Relaxed structures: In3GaAs2Sb2

One point defect at a time was put into In3GaAs2Sb2: In interstitial; Cu interstitial. The perfect cell has 32 atoms. Its lattice was held, and the atoms relaxed.

In3GaAs2Sb2 (Pm), relaxed in PBEsol:
{"group": "Pm", "cell": {"a": 6.2, "b": 5.575, "c": 6.249, "beta": 118.65}, "sites": [["As", "1a", 0.4677, 0, 0.0087], ["As", "1b", 0.9975, 0.5, 0.0103], ["Ga", "1a", 0.0349, 0, 0.9873], ["In", "1a", 0.9614, 0, 0.4024], ["In", "1b", 0.4483, 0.5, 0.4309], ["In", "1b", 0.54, 0.5, 0.9893], ["Sb", "1a", 0.543, 0, 0.5995], ["Sb", "1b", 0.0072, 0.5, 0.5717]]}

A neutral In interstitial in In3GaAs2Sb2 (Pm), 32-atom cell, relaxed in PBEsol:
33
Lattice="-3.2032 5.5746 5.4846 3.2032 5.5746 -5.4846 -9.2935 0 -5.3166" pbc="T T T"
As -4.765 5.589 -8.195
Sb -2.004 5.621 -7.906
In 0.64 5.649 -5.524
In -5.564 5.653 -5.538
As -3.06 2.946 -5.372
As -3.345 8.334 -5.382
Sb -6.21 2.565 -5.307
Ga -8.255 4.308 -5.26
Ga -8.378 0.515 -5.218
Ga -2.707 5.72 -5.17
Sb -6.841 8.347 -5.221
In -4.328 2.849 -2.846
As -8.144 5.56 -2.755
In -4.358 8.388 -2.834
In -10.561 2.976 -2.651
As -1.794 5.69 -2.721
In -10.582 8.545 -2.696
In -1.31 2.913 -2.575
In -7.532 2.755 -2.469
Sb -5.357 5.613 -2.522
Sb 0.981 5.742 -2.529
In -1.316 8.534 -2.481
In -7.546 8.372 -2.341
In -3.174 5.541 -0.244
As -0.701 2.474 0.049
In -8.626 5.246 -0.005
As -0.201 9.207 -0.005
Sb -3.814 2.746 0.144
Sb -3.562 8.474 0.079
Ga -5.991 5.908 0.298
In -0.477 6.499 0.291
As -5.128 5.703 2.729
Sb -2.291 5.706 2.796

A neutral Cu interstitial in In3GaAs2Sb2 (Pm), 32-atom cell, relaxed in PBEsol:
33
Lattice="-3.2032 5.5746 5.4846 3.2032 5.5746 -5.4846 -9.2935 0 -5.3166" pbc="T T T"
As -4.765 5.55 -8.246
Sb -1.986 5.566 -7.912
In 0.339 5.679 -5.881
In -5.722 5.57 -5.552
As -3.157 2.75 -5.371
As -3.094 8.309 -5.35
Sb -6.605 8.358 -5.286
Ga -2.919 5.523 -5.184
Ga -9.031 0.224 -5.131
Sb -6.515 2.774 -5.139
Ga -9.178 5.506 -4.969
As -1.712 5.517 -2.862
In -4.357 8.362 -2.878
In -10.563 2.607 -2.843
In -4.302 2.769 -2.837
As -7.901 5.541 -2.715
In -1.291 2.731 -2.494
In -10.473 8.006 -2.488
In -1.351 8.289 -2.453
Sb 1.064 5.501 -2.379
Sb -5.104 5.555 -2.406
In -7.499 8.361 -2.392
In -7.579 2.769 -2.295
In -2.623 5.582 -0.192
As -0.048 8.109 -0.053
As -0.05 2.758 -0.015
In -8.873 5.554 -0.04
Sb -3.546 2.828 0.193
Sb -3.541 8.328 0.156
Ga -6.073 5.55 0.263
Cu -1.34 9.779 1.02
As -4.881 5.521 2.587
Sb -2.152 5.349 3.052
